Computed properties of Li2AgAsSe3S (Cm)

This crystal was built from Li2AgAsS4 (I-42m) by replacing 75% of the S by Se in an ordered pattern.

We optimised the atoms and lattice with plane-wave PBEsol in VASP, keeping the symmetry. For comparison we relaxed it with the hybrid HSE06 (VASP) and the machine-learned potential PET-MAD-S 1.6.

Computing times, on virtual CPUs of a shared Intel Xeon server
Method | k-points | One run
PBEsol (VASP) | 6×6×6 | 4.4 min on 1 CPU
MVS (VASP) | 6×6×6 | 10 min on 1 CPU
HSE06 (VASP) | 3×3×3 | 2.6 min on 16 CPUs
PET-MAD-S 1.6 | n/a | under 1 s on 1 CPU
One run is the wall time to compute the 8-atom cell from scratch, at fixed geometry with those k-points, plus any analysis of its bands, orbitals and charges, which differs between methods. Semilocal runs correct the energies, forces and stresses of HSE06 (VASP) for a coarse k-mesh, and a single run's time leaves them out.

The formation energy's elemental references include the S8 molecule. The HSE06 k-mesh is coarse, which can put its gap about 0.05 eV off.

Monoclinic, Cm (No. 8), with a = 8.093 Å, b = 8.211 Å, c = 6.688 Å, β = 125.8°
Li 4b (0.007, 0.268, 0.485)
Se 2a (0.852, 0, 0.282), 4b (0.385, 0.233, 3/4)
S 2a (0.378, 0, 0.231)
As 2a (0.491, 0, 0.002)
Ag 2a (0.993, 0, 0.016)

Band gap (eV): PBEsol gives 0.86, HSE06 gives 2.07
Formation energy (eV/atom): PBEsol gives −0.495, HSE06 gives −0.625, PET-MAD-S 1.6 gives −0.622
Volume per atom (Å³): PBEsol gives 22.53, HSE06 gives 23.37, PET-MAD-S 1.6 gives 23.25
Bulk modulus (GPa): PBEsol gives 34, PET-MAD-S 1.6 gives 35
Harmonic-mean electron mass (m_e): PBEsol gives 0.365
Harmonic-mean hole mass (m_e): PBEsol gives 1.24, HSE06 gives 1.18

In PBEsol the gap is indirect; the valence edge is mainly Se p and Ag d; the conduction edge is mainly Se p and As s. MVS in the program VASP disagrees on the harmonic-mean electron mass, giving 0.511 m_e. The hybrid DD-RSH-CAM in the program VASP has no result, as it needs a permittivity, and no sound one was reached.

At 0 K, PBEsol finds no imaginary vibration at the zone centre.